Relaxed structures: CuZnAs

In CuZnAs, every Zn atom was replaced by Mg, Cd, Sn or Hg. Each began in the structure of CuZnAs, and the atoms and the lattice relaxed within its symmetry.

CuZnAs (P63mc), relaxed in SOGGA (VASP):
{"group": "P6_3mc", "cell": {"a": 4.118, "c": 7.056}, "sites": [["As", "2b", "1/3", "2/3", 0.4601], ["Cu", "2a", 0, 0, 0.4996], ["Zn", "2b", "1/3", "2/3", 0.1186]]}

CuZnAs (P63mc), relaxed in LDA (GPAW):
{"group": "P6_3mc", "cell": {"a": 4.081, "c": 7.028}, "sites": [["As", "2b", "1/3", "2/3", 0.4569], ["Cu", "2a", 0, 0, 0.0043], ["Zn", "2b", "1/3", "2/3", 0.1171]]}

CuZnAs (P63mc), relaxed in HSEsol (our DFT code):
{"group": "P6_3mc", "cell": {"a": 4.136, "c": 7.078}, "sites": [["As", "2b", "1/3", "2/3", 0.4625], ["Cu", "2a", 0, 0, 0.4955], ["Zn", "2b", "1/3", "2/3", 0.1202]]}

CuMgAs (P63mc), relaxed in PBEsol (our DFT code):
{"group": "P6_3mc", "cell": {"a": 4.136, "c": 7.814}, "sites": [["As", "2b", "1/3", "2/3", 0.4708], ["Cu", "2a", 0, 0, 0.4679], ["Mg", "2b", "1/3", "2/3", 0.1396]]}

CuMgAs (P63mc), relaxed in LDA (GPAW):
{"group": "P6_3mc", "cell": {"a": 4.097, "c": 7.727}, "sites": [["As", "2b", "1/3", "2/3", 0.4699], ["Cu", "2a", 0, 0, 0.4697], ["Mg", "2b", "1/3", "2/3", 0.1387]]}

CuMgAs (P63mc), relaxed in HSEsol (our DFT code):
{"group": "P6_3mc", "cell": {"a": 4.159, "c": 7.698}, "sites": [["As", "2b", "1/3", "2/3", 0.4738], ["Cu", "2a", 0, 0, 0.4669], ["Mg", "2b", "1/3", "2/3", 0.1375]]}

CuMgAs (P63mc), relaxed in HSE06 (our DFT code):
{"group": "P6_3mc", "cell": {"a": 4.206, "c": 7.733}, "sites": [["As", "2b", "1/3", "2/3", 0.4739], ["Cu", "2a", 0, 0, 0.4676], ["Mg", "2b", "1/3", "2/3", 0.1368]]}

CuCdAs (P63mc), relaxed in PBEsol (our DFT code):
{"group": "P6_3mc", "cell": {"a": 4.19, "c": 8.027}, "sites": [["As", "2b", "1/3", "2/3", 0.4612], ["Cd", "2b", "1/3", "2/3", 0.1387], ["Cu", "2a", 0, 0, 0.4784]]}

CuCdAs (P63mc), relaxed in LDA (GPAW):
{"group": "P6_3mc", "cell": {"a": 4.15, "c": 7.908}, "sites": [["As", "2b", "1/3", "2/3", 0.4601], ["Cd", "2b", "1/3", "2/3", 0.1369], ["Cu", "2a", 0, 0, 0.4813]]}

CuCdAs (P63mc), relaxed in HSEsol (our DFT code):
{"group": "P6_3mc", "cell": {"a": 4.219, "c": 7.879}, "sites": [["As", "2b", "1/3", "2/3", 0.4655], ["Cd", "2b", "1/3", "2/3", 0.1372], ["Cu", "2a", 0, 0, 0.4757]]}

CuCdAs (P63mc), relaxed in HSE06 (our DFT code):
{"group": "P6_3mc", "cell": {"a": 4.272, "c": 7.991}, "sites": [["As", "2b", "1/3", "2/3", 0.4655], ["Cd", "2b", "1/3", "2/3", 0.1379], ["Cu", "2a", 0, 0, 0.475]]}

CuSnAs (P63mc), unstable to distortion according to a learned potential, relaxed in PBEsol (our DFT code):
{"group": "P6_3mc", "cell": {"a": 3.942, "c": 9.768}, "sites": [["As", "2b", "1/3", "2/3", 0.4282], ["Cu", "2a", 0, 0, 0.0045], ["Sn", "2b", "1/3", "2/3", 0.1456]]}

CuSnAs (P63mc), unstable to distortion according to a learned potential, relaxed in LDA (GPAW):
{"group": "P6_3mc", "cell": {"a": 3.893, "c": 9.705}, "sites": [["As", "2b", "1/3", "2/3", 0.4262], ["Cu", "2a", 0, 0, 0.0067], ["Sn", "2b", "1/3", "2/3", 0.1454]]}

CuSnAs (P63mc), unstable to distortion according to a learned potential, relaxed in HSEsol (our DFT code):
{"group": "P6_3mc", "cell": {"a": 3.95, "c": 9.666}, "sites": [["As", "2b", "1/3", "2/3", 0.4292], ["Cu", "2a", 0, 0, 0.004], ["Sn", "2b", "1/3", "2/3", 0.1451]]}

CuSnAs (P63mc), unstable to distortion according to a learned potential, relaxed in HSE06 (our DFT code):
{"group": "P6_3mc", "cell": {"a": 4.012, "c": 9.736}, "sites": [["As", "2b", "1/3", "2/3", 0.4311], ["Cu", "2a", 0, 0, 0.0025], ["Sn", "2b", "1/3", "2/3", 0.1448]]}

CuHgAs (P63mc), unstable to distortion according to a learned potential, relaxed in PBEsol (our DFT code):
{"group": "P6_3mc", "cell": {"a": 4.158, "c": 8.451}, "sites": [["As", "2b", "1/3", "2/3", 0.45], ["Cu", "2a", 0, 0, 0.4841], ["Hg", "2b", "1/3", "2/3", 0.1442]]}

CuHgAs (P63mc), unstable to distortion according to a learned potential, relaxed in SOGGA (VASP):
{"group": "P6_3mc", "cell": {"a": 4.166, "c": 8.3}, "sites": [["As", "2b", "1/3", "2/3", 0.4528], ["Cu", "2a", 0, 0, 0.4827], ["Hg", "2b", "1/3", "2/3", 0.1428]]}

CuHgAs (P63mc), unstable to distortion according to a learned potential, relaxed in LDA (GPAW):
{"group": "P6_3mc", "cell": {"a": 4.13, "c": 8.324}, "sites": [["As", "2b", "1/3", "2/3", 0.4502], ["Cu", "2a", 0, 0, 0.4857], ["Hg", "2b", "1/3", "2/3", 0.1424]]}

CuHgAs (P63mc), unstable to distortion according to a learned potential, relaxed in HSEsol (our DFT code) (doubtful: it relaxed to a cell whose proportions differ from the given one's by over 8%):
{"group": "P6_3mc", "cell": {"a": 4.236, "c": 7.984}, "sites": [["As", "2b", "1/3", "2/3", 0.4586], ["Cu", "2a", 0, 0, 0.4812], ["Hg", "2b", "1/3", "2/3", 0.1384]]}

CuHgAs (P63mc), unstable to distortion according to a learned potential, relaxed in HSE06 (our DFT code) (doubtful: it relaxed to a cell whose proportions differ from the given one's by over 8%):
{"group": "P6_3mc", "cell": {"a": 4.286, "c": 8.128}, "sites": [["As", "2b", "1/3", "2/3", 0.4581], ["Cu", "2a", 0, 0, 0.4801], ["Hg", "2b", "1/3", "2/3", 0.1401]]}

CuCdAs (P63mc), held on the lattice of CuZnAs, relaxed in r2SCAN (our DFT code):
{"group": "P6_3mc", "cell": {"a": 4.145, "c": 7.151}, "sites": [["As", "2b", "1/3", "2/3", 0.4815], ["Cd", "2b", "1/3", "2/3", 0.1373], ["Cu", "2a", 0, 0, 0.4595]]}

CuCdAs (P63mc), held on the lattice of CuZnAs, relaxed in PBEsol (our DFT code):
{"group": "P6_3mc", "cell": {"a": 4.123, "c": 7.117}, "sites": [["As", "2b", "1/3", "2/3", 0.4831], ["Cd", "2b", "1/3", "2/3", 0.1386], ["Cu", "2a", 0, 0, 0.4566]]}

CuCdAs (P63mc), held on the lattice of CuZnAs, relaxed in LDA (GPAW):
{"group": "P6_3mc", "cell": {"a": 4.081, "c": 7.027}, "sites": [["As", "2b", "1/3", "2/3", 0.4827], ["Cd", "2b", "1/3", "2/3", 0.1376], ["Cu", "2a", 0, 0, 0.458]]}

CuCdAs (P63mc), held on the lattice of CuZnAs, relaxed in HSEsol (our DFT code):
{"group": "P6_3mc", "cell": {"a": 4.136, "c": 7.075}, "sites": [["As", "2b", "1/3", "2/3", 0.4848], ["Cd", "2b", "1/3", "2/3", 0.1373], ["Cu", "2a", 0, 0, 0.4562]]}

CuCdAs (P63mc), held on the lattice of CuZnAs, relaxed in HSE06 (our DFT code):
{"group": "P6_3mc", "cell": {"a": 4.185, "c": 7.18}, "sites": [["As", "2b", "1/3", "2/3", 0.4837], ["Cd", "2b", "1/3", "2/3", 0.1375], ["Cu", "2a", 0, 0, 0.4571]]}
